Relaxed structures: MgCd2STe2

In MgCd2STe2, one Cd atom in 8 (next to 3 S and 1 Te) was replaced by V, In or Hg. All runs used one cell of 24 atoms, in which the atoms and the lattice relaxed.

MgCd2STe2 (P3m1), relaxed in vdW-DF3-opt2 (Quantum ESPRESSO):
{"group": "P3m1", "cell": {"a": 4.454, "c": 10.934}, "sites": [["Cd", "1b", "1/3", "2/3", 0.3521], ["Cd", "1c", "2/3", "1/3", 0.6452], ["Mg", "1a", 0, 0, 0.0014], ["S", "1c", "2/3", "1/3", 0.4127], ["Te", "1a", 0, 0, 0.7463], ["Te", "1b", "1/3", "2/3", 0.0923]]}

MgCd2STe2 (P3m1), relaxed in r2SCAN+D3(BJ) (our DFT code):
{"group": "P3m1", "cell": {"a": 4.424, "c": 10.869}, "sites": [["Cd", "1b", "1/3", "2/3", 0.6477], ["Cd", "1c", "2/3", "1/3", 0.355], ["Mg", "1a", 0, 0, 0.9987], ["S", "1c", "2/3", "1/3", 0.5874], ["Te", "1a", 0, 0, 0.2538], ["Te", "1b", "1/3", "2/3", 0.9074]]}

V substituting for Cd (next to 3 S and 1 Te) in MgCd2STe2 (P3m1), 1 in 8, spin-polarized, relaxed in r2SCAN (our DFT code):
{"group": "P3m1", "cell": {"a": 8.88, "c": 10.848}, "sites": [["Cd", "1c", "2/3", "1/3", 0.3508], ["Cd", "3d", 0.1645, 0.3291, 0.3591], ["Cd", "3d", 0.5005, 0.001, 0.6482], ["Mg", "1b", "1/3", "2/3", 0.0054], ["Mg", "3d", 0.3283, 0.1641, 0.9943], ["S", "1c", "2/3", "1/3", 0.585], ["S", "3d", 0.158, 0.3161, 0.5934], ["Te", "1a", 0, 0, 0.89], ["Te", "1b", "1/3", "2/3", 0.2641], ["Te", "3d", 0.0019, 0.5009, 0.9094], ["Te", "3d", 0.3313, 0.1657, 0.2517], ["V", "1a", 0, 0, 0.6364]]}

V substituting for Cd (next to 3 S and 1 Te) in MgCd2STe2 (P3m1), 1 in 8, spin-polarized, relaxed in PBEsol (our DFT code):
{"group": "P3m1", "cell": {"a": 8.796, "c": 10.773}, "sites": [["Cd", "1c", "2/3", "1/3", 0.3502], ["Cd", "3d", 0.1633, 0.3265, 0.3609], ["Cd", "3d", 0.501, 0.002, 0.6472], ["Mg", "1b", "1/3", "2/3", 0.0104], ["Mg", "3d", 0.328, 0.164, 0.9935], ["S", "1c", "2/3", "1/3", 0.5839], ["S", "3d", 0.1552, 0.3104, 0.5946], ["Te", "1a", 0, 0, 0.8839], ["Te", "1b", "1/3", "2/3", 0.2699], ["Te", "3d", 0.0036, 0.5018, 0.9079], ["Te", "3d", 0.331, 0.1655, 0.2515], ["V", "1a", 0, 0, 0.6352]]}

V substituting for Cd (next to 3 S and 1 Te) in MgCd2STe2 (P3m1), 1 in 8, spin-polarized, relaxed in r2SCAN+D3(BJ) (our DFT code):
{"group": "P3m1", "cell": {"a": 8.827, "c": 10.784}, "sites": [["Cd", "1c", "2/3", "1/3", 0.351], ["Cd", "3d", 0.1645, 0.329, 0.3594], ["Cd", "3d", 0.5003, 0.0006, 0.6478], ["Mg", "1b", "1/3", "2/3", 0.0056], ["Mg", "3d", 0.3281, 0.1641, 0.9941], ["S", "1c", "2/3", "1/3", 0.5855], ["S", "3d", 0.1582, 0.3164, 0.594], ["Te", "1a", 0, 0, 0.8895], ["Te", "1b", "1/3", "2/3", 0.2641], ["Te", "3d", 0.0019, 0.5009, 0.9094], ["Te", "3d", 0.3312, 0.1656, 0.2513], ["V", "1a", 0, 0, 0.6359]]}

In substituting for Cd (next to 3 S and 1 Te) in MgCd2STe2 (P3m1), 1 in 8, spin-polarized, relaxed in r2SCAN (our DFT code):
{"group": "P3m1", "cell": {"a": 8.976, "c": 10.885}, "sites": [["Cd", "1c", "2/3", "1/3", 0.3548], ["Cd", "3d", 0.1679, 0.3357, 0.3535], ["Cd", "3d", 0.5005, 0.0011, 0.6484], ["In", "1a", 0, 0, 0.6361], ["Mg", "1b", "1/3", "2/3", 0.9959], ["Mg", "3d", 0.3337, 0.1669, 0.9996], ["S", "1c", "2/3", "1/3", 0.5884], ["S", "3d", 0.1721, 0.3441, 0.5874], ["Te", "1a", 0, 0, 0.9072], ["Te", "1b", "1/3", "2/3", 0.2522], ["Te", "3d", 0.3328, 0.1664, 0.2565], ["Te", "3d", 0.5005, 0.0011, 0.9098]]}

In substituting for Cd (next to 3 S and 1 Te) in MgCd2STe2 (P3m1), 1 in 8, spin-polarized, relaxed in PBEsol (our DFT code):
{"group": "P3m1", "cell": {"a": 8.892, "c": 10.833}, "sites": [["Cd", "1c", "2/3", "1/3", 0.3555], ["Cd", "3d", 0.1675, 0.335, 0.3541], ["Cd", "3d", 0.5009, 0.0017, 0.6469], ["In", "1a", 0, 0, 0.6379], ["Mg", "1b", "1/3", "2/3", 0.9973], ["Mg", "3d", 0.3347, 0.1674, 0.0003], ["S", "1c", "2/3", "1/3", 0.588], ["S", "3d", 0.1706, 0.3412, 0.5872], ["Te", "1a", 0, 0, 0.907], ["Te", "1b", "1/3", "2/3", 0.2542], ["Te", "3d", 0.3329, 0.1665, 0.2575], ["Te", "3d", 0.5003, 0.0006, 0.9074]]}

In substituting for Cd (next to 3 S and 1 Te) in MgCd2STe2 (P3m1), 1 in 8, spin-polarized, relaxed in r2SCAN+D3(BJ) (our DFT code):
{"group": "P3m1", "cell": {"a": 8.925, "c": 10.813}, "sites": [["Cd", "1c", "2/3", "1/3", 0.3543], ["Cd", "3d", 0.1679, 0.3359, 0.354], ["Cd", "3d", 0.5008, 0.0016, 0.6484], ["In", "1a", 0, 0, 0.6343], ["Mg", "1b", "1/3", "2/3", 0.9956], ["Mg", "3d", 0.333, 0.1665, 0.9994], ["S", "1c", "2/3", "1/3", 0.5886], ["S", "3d", 0.1722, 0.3443, 0.5883], ["Te", "1a", 0, 0, 0.9055], ["Te", "1b", "1/3", "2/3", 0.252], ["Te", "3d", 0.3324, 0.1662, 0.2564], ["Te", "3d", 0.5007, 0.0013, 0.9101]]}

Hg substituting for Cd (next to 3 S and 1 Te) in MgCd2STe2 (P3m1), 1 in 8, relaxed in r2SCAN (our DFT code):
{"group": "P3m1", "cell": {"a": 8.914, "c": 10.928}, "sites": [["Cd", "1c", "2/3", "1/3", 0.3547], ["Cd", "3d", 0, 0.5, 0.6468], ["Cd", "3d", 0.1665, 0.333, 0.3542], ["Hg", "1a", 0, 0, 0.6545], ["Mg", "1b", "1/3", "2/3", 0.9987], ["Mg", "3d", 0.3364, 0.1682, 0.9987], ["S", "1c", "2/3", "1/3", 0.5869], ["S", "3d", 0.1678, 0.3356, 0.5861], ["Te", "1a", 0, 0, 0.9122], ["Te", "1b", "1/3", "2/3", 0.2538], ["Te", "3d", 0.0005, 0.5003, 0.9067], ["Te", "3d", 0.3335, 0.1668, 0.254]]}

Hg substituting for Cd (next to 3 S and 1 Te) in MgCd2STe2 (P3m1), 1 in 8, relaxed in PBEsol (our DFT code):
{"group": "P3m1", "cell": {"a": 8.831, "c": 10.865}, "sites": [["Cd", "1c", "2/3", "1/3", 0.3556], ["Cd", "3d", 0.0001, 0.5001, 0.646], ["Cd", "3d", 0.1665, 0.333, 0.355], ["Hg", "1a", 0, 0, 0.653], ["Mg", "1b", "1/3", "2/3", 0.9995], ["Mg", "3d", 0.3364, 0.1682, 0.9994], ["S", "1c", "2/3", "1/3", 0.587], ["S", "3d", 0.1675, 0.335, 0.5862], ["Te", "1a", 0, 0, 0.9104], ["Te", "1b", "1/3", "2/3", 0.2552], ["Te", "3d", 0.0007, 0.5003, 0.9047], ["Te", "3d", 0.3336, 0.1668, 0.2551]]}

Hg substituting for Cd (next to 3 S and 1 Te) in MgCd2STe2 (P3m1), 1 in 8, relaxed in vdW-DF3-opt2 (Quantum ESPRESSO):
{"group": "P3m1", "cell": {"a": 8.921, "c": 10.932}, "sites": [["Cd", "1c", "2/3", "1/3", 0.3551], ["Cd", "3d", 0.0001, 0.5001, 0.6466], ["Cd", "3d", 0.1666, 0.3331, 0.3541], ["Hg", "1a", 0, 0, 0.654], ["Mg", "1b", "1/3", "2/3", 0.9984], ["Mg", "3d", 0.3366, 0.1683, 0.9986], ["S", "1c", "2/3", "1/3", 0.5875], ["S", "3d", 0.168, 0.3359, 0.5864], ["Te", "1a", 0, 0, 0.9133], ["Te", "1b", "1/3", "2/3", 0.2532], ["Te", "3d", 0.0006, 0.5003, 0.9068], ["Te", "3d", 0.3337, 0.1668, 0.2537]]}

Hg substituting for Cd (next to 3 S and 1 Te) in MgCd2STe2 (P3m1), 1 in 8, relaxed in r2SCAN+D3(BJ) (our DFT code):
{"group": "P3m1", "cell": {"a": 8.859, "c": 10.868}, "sites": [["Cd", "1c", "2/3", "1/3", 0.355], ["Cd", "3d", 0.1665, 0.3329, 0.3544], ["Cd", "3d", 0.5, 0, 0.6465], ["Hg", "1a", 0, 0, 0.6541], ["Mg", "1b", "1/3", "2/3", 0.9988], ["Mg", "3d", 0.3364, 0.1682, 0.9986], ["S", "1c", "2/3", "1/3", 0.5874], ["S", "3d", 0.1677, 0.3354, 0.5866], ["Te", "1a", 0, 0, 0.9121], ["Te", "1b", "1/3", "2/3", 0.2537], ["Te", "3d", 0.0006, 0.5003, 0.9065], ["Te", "3d", 0.3336, 0.1668, 0.2537]]}
